Relaxed structures: TaW2

In TaW2, every W atom was replaced by Al or Mo. Each began in the structure of TaW2, and the atoms and the lattice relaxed within its symmetry.

TaW2 (Fmmm), relaxed in LDA (Quantum ESPRESSO):
{"group": "Fmmm", "cell": {"a": 3.159, "b": 4.501, "c": 13.403}, "sites": [["Ta", "4a", 0, 0, 0], ["W", "8i", 0, 0, 0.3311]]}

TaW2 (Fmmm), relaxed in rev-vdW-DF2 (CP2K):
{"group": "Fmmm", "cell": {"a": 3.198, "b": 4.562, "c": 13.557}, "sites": [["Ta", "4a", 0, 0, 0], ["W", "8i", 0, 0, 0.331]]}

TaAl2 (I4/mmm), unstable to distortion according to a learned potential, relaxed in PBEsol (VASP):
{"group": "I4/mmm", "cell": {"a": 2.789, "c": 12.625}, "sites": [["Al", "4e", 0, 0, 0.3352], ["Ta", "2a", 0, 0, 0]]}

TaAl2 (I4/mmm), unstable to distortion according to a learned potential, relaxed in LDA (Quantum ESPRESSO):
{"group": "I4/mmm", "cell": {"a": 2.763, "c": 12.525}, "sites": [["Al", "4e", 0, 0, 0.3351], ["Ta", "2a", 0, 0, 0]]}

TaAl2 (started in I4/mmm), unstable to distortion according to a learned potential, relaxed in rev-vdW-DF2 (CP2K):
{"group": "Fmmm", "cell": {"a": 3.963, "b": 3.977, "c": 12.73}, "sites": [["Al", "8i", 0, 0, 0.3357], ["Ta", "4a", 0, 0, 0]]}

TaMo2 (Fmmm), relaxed in PBEsol (VASP):
{"group": "Fmmm", "cell": {"a": 3.172, "b": 4.541, "c": 13.343}, "sites": [["Mo", "8i", 0, 0, 0.3307], ["Ta", "4a", 0, 0, 0]]}

TaMo2 (Fmmm), relaxed in LDA (Quantum ESPRESSO):
{"group": "Fmmm", "cell": {"a": 3.148, "b": 4.505, "c": 13.251}, "sites": [["Mo", "8i", 0, 0, 0.3307], ["Ta", "4a", 0, 0, 0]]}

TaMo2 (Fmmm), relaxed in rev-vdW-DF2 (CP2K):
{"group": "Fmmm", "cell": {"a": 3.195, "b": 4.578, "c": 13.449}, "sites": [["Mo", "8i", 0, 0, 0.3308], ["Ta", "4a", 0, 0, 0]]}

TaAl2 (Fmmm), held on the lattice of TaW2, relaxed in PBEsol (VASP):
{"group": "Fmmm", "cell": {"a": 3.181, "b": 4.54, "c": 13.497}, "sites": [["Al", "8i", 0, 0, 0.3348], ["Ta", "4a", 0, 0, 0]]}

TaAl2 (Fmmm), held on the lattice of TaW2, relaxed in LDA (Quantum ESPRESSO):
{"group": "Fmmm", "cell": {"a": 3.159, "b": 4.501, "c": 13.403}, "sites": [["Al", "8i", 0, 0, 0.3349], ["Ta", "4a", 0, 0, 0]]}

TaAl2 (Fmmm), held on the lattice of TaW2, relaxed in rev-vdW-DF2 (CP2K):
{"group": "Fmmm", "cell": {"a": 3.197, "b": 4.561, "c": 13.558}, "sites": [["Al", "8i", 0, 0, 0.3348], ["Ta", "4a", 0, 0, 0]]}
